Relaxed structures: TaMoS4

In TaMoS4, one Mo atom in 4 was replaced by Nb, W or Re. All runs used one cell of 24 atoms, in which the atoms and the lattice relaxed.

W substituting for Mo in TaMoS4 (P-6m2), 1 in 4, relaxed in PBE+D3(BJ):
{"group": "P-6m2", "cell": {"a": 6.457, "c": 12.019}, "sites": [["Mo", "3j", 0.001, 0.5005, 0], ["S", "2g", 0, 0, 0.3677], ["S", "2h", "1/3", "2/3", 0.1281], ["S", "6n", 0, 0.5, 0.3676], ["S", "6n", 0.3329, 0.1664, 0.1281], ["Ta", "1d", "1/3", "2/3", 0.5], ["Ta", "3k", 0.3334, 0.1667, 0.5], ["W", "1a", 0, 0, 0]]}

Re substituting for Mo in TaMoS4 (P-6m2), 1 in 4, relaxed in PBE+D3(BJ):
{"group": "P-6m2", "cell": {"a": 6.44, "c": 11.867}, "sites": [["Mo", "3j", 0.0014, 0.5007, 0], ["Re", "1a", 0, 0, 0], ["S", "2g", 0, 0, 0.3661], ["S", "2h", "1/3", "2/3", 0.1309], ["S", "6n", 0.0001, 0.5, 0.3657], ["S", "6n", 0.3302, 0.1651, 0.1295], ["Ta", "1d", "1/3", "2/3", 0.5], ["Ta", "3k", 0.3339, 0.167, 0.5]]}
